Relaxed structures: GaAlN2

Films of GaAlN2 with (010) faces were cut to different thicknesses. Each has the bulk's composition, and bare surfaces. Indices refer to the conventional cell of the ordered crystal (Cm). On the hexagonal axes of the simpler crystal in which Al and Ga aren't told apart, (010) is of the type {11-20}. The in-plane lattice was held at the bulk's, and all atoms relaxed.

GaAlN2 (Cm), relaxed in PBEsol (VASP):
{"group": "Cm", "cell": {"a": 11.55, "b": 3.148, "c": 5.444, "beta": 118.09}, "sites": [["Al", "2a", 0.2511, 0.5, 0.4188], ["Al", "2a", 0.4989, 0, 0.833], ["Ga", "2a", 0.0003, 0, 0.3322], ["Ga", "2a", 0.2481, 0, 0.9146], ["N", "2a", 0.0565, 0, 0.7297], ["N", "2a", 0.0642, 0.5, 0.2242], ["N", "2a", 0.3095, 0.5, 0.148], ["N", "2a", 0.3114, 0, 0.6395]]}

The (010) surface of GaAlN2 (Cm), 4.7 Å film, relaxed in PBEsol (VASP):
24
Lattice="10.1895 0 0 -0.0023 5.4436 0 0 0 16.1478" pbc="T T F"
N 9.492 0.902 6.484
N 4.47 0.959 6.492
N 1.86 4.51 6.519
N 7.005 4.515 6.458
Ga 2.649 0.735 6.654
Al 7.718 0.731 6.671
Al 0.08 4.727 6.673
Ga 5.189 4.696 6.654
Al 5.059 1.831 8.074
N 6.976 1.767 8.074
Ga 10.148 1.826 8.074
N 1.904 1.851 8.074
Al 2.494 3.629 8.074
N 4.41 3.598 8.074
Ga 7.616 3.601 8.074
N 9.565 3.668 8.074
Ga 2.649 0.735 9.494
Al 7.718 0.731 9.477
Al 0.08 4.727 9.475
Ga 5.189 4.696 9.494
N 1.86 4.51 9.629
N 9.492 0.902 9.664
N 4.47 0.959 9.656
N 7.005 4.515 9.69

The (010) surface of GaAlN2 (Cm), 6.3 Å film, relaxed in PBEsol (VASP):
32
Lattice="10.1895 0 0 -0.0023 5.4436 0 0 0 17.7217" pbc="T T F"
N 4.474 0.939 6.494
N 9.49 0.893 6.5
N 1.856 4.525 6.535
N 7.008 4.531 6.463
Ga 2.661 0.734 6.697
Al 7.723 0.73 6.726
Al 0.087 4.734 6.731
Ga 5.196 4.689 6.695
Al 5.08 1.833 8.007
Ga 10.168 1.835 8.007
Al 2.517 3.619 8.009
Ga 7.633 3.602 8.008
N 1.917 1.842 8.067
N 6.988 1.775 8.076
N 4.421 3.597 8.056
N 9.577 3.671 8.087
N 4.483 0.95 9.635
N 1.892 4.496 9.646
Ga 2.539 0.881 9.714
Al 7.613 0.897 9.713
N 9.517 0.875 9.666
Ga 5.072 4.557 9.715
N 7.01 4.564 9.655
Al 10.174 4.554 9.714
Ga 0.103 1.967 11.027
Al 5.183 2.012 10.991
Al 2.627 3.452 10.996
Ga 7.754 3.456 11.024
N 6.952 1.804 11.186
N 4.394 3.614 11.221
N 9.567 3.661 11.228
N 1.915 1.809 11.259

The (010) surface of GaAlN2 (Cm), 7.9 Å film, relaxed in PBEsol (VASP):
40
Lattice="10.1895 0 0 -0.0023 5.4436 0 0 0 19.2956" pbc="T T F"
N 4.479 0.942 6.505
N 9.493 0.893 6.488
N 1.862 4.525 6.537
N 7.012 4.528 6.459
Ga 2.665 0.734 6.687
Al 7.726 0.732 6.708
Al 0.09 4.732 6.71
Ga 5.202 4.691 6.687
Al 5.082 1.826 8.035
Ga 10.165 1.822 8.021
Al 2.514 3.63 8.034
Ga 7.636 3.609 8.023
N 6.99 1.778 8.069
N 1.917 1.852 8.056
N 4.421 3.591 8.055
N 9.581 3.663 8.07
Ga 2.546 0.902 9.648
Al 7.625 0.898 9.648
N 9.533 0.889 9.648
N 4.506 0.963 9.648
Al -0.002 4.548 9.648
N 1.916 4.491 9.648
Ga 5.077 4.54 9.648
N 7.026 4.542 9.648
N 6.99 1.778 11.226
N 1.917 1.852 11.239
N 4.421 3.591 11.24
N 9.581 3.663 11.226
Al 5.082 1.826 11.261
Ga 10.165 1.822 11.275
Al 2.514 3.63 11.262
Ga 7.636 3.609 11.273
Ga 2.665 0.734 12.608
Al 7.726 0.732 12.588
Al 0.09 4.732 12.586
Ga 5.202 4.691 12.609
N 4.479 0.942 12.791
N 9.493 0.893 12.808
N 1.862 4.525 12.758
N 7.012 4.528 12.837
